Relaxed structures: CdSn3O4

Sheets with different numbers of (001) layers were taken from layered CdSn3O4, stacked as in the bulk. Indices refer to the conventional cell of the ordered crystal (Amm2). Each sheet stands free in vacuum, and its atoms and in-plane lattice relaxed.

A sheet of CdSn3O4 (Amm2), 1 layer, relaxed in LDA (CP2K):
8
Lattice="7.1413 0 0 0 4.1414 0 0 0 15.3054" pbc="T T F"
Sn 0 2.071 6.515
Cd 3.571 2.071 6.884
O 0 0 7.434
O 3.571 0 7.546
O 1.614 2.071 7.872
O 5.527 2.071 7.872
Sn 1.707 0 8.782
Sn 5.434 0 8.782

A sheet of CdSn3O4 (Amm2), 2 layers, relaxed in LDA (CP2K):
16
Lattice="7.2719 0 0 0 4.053 0 0 0 19.9323" pbc="T T F"
Sn 0 2.027 6.508
Cd 3.636 2.027 6.966
O 0 0 7.447
O 3.636 0 7.707
O 1.63 2.027 7.859
O 5.642 2.027 7.859
Sn 1.72 0 8.826
Sn 5.551 0 8.826
Sn 3.636 2.027 11.155
Cd 0 2.027 11.354
O 3.636 0 12.072
O 0 0 12.232
O 1.96 2.027 12.407
O 5.312 2.027 12.407
Sn 1.863 0 13.384
Sn 5.409 0 13.384
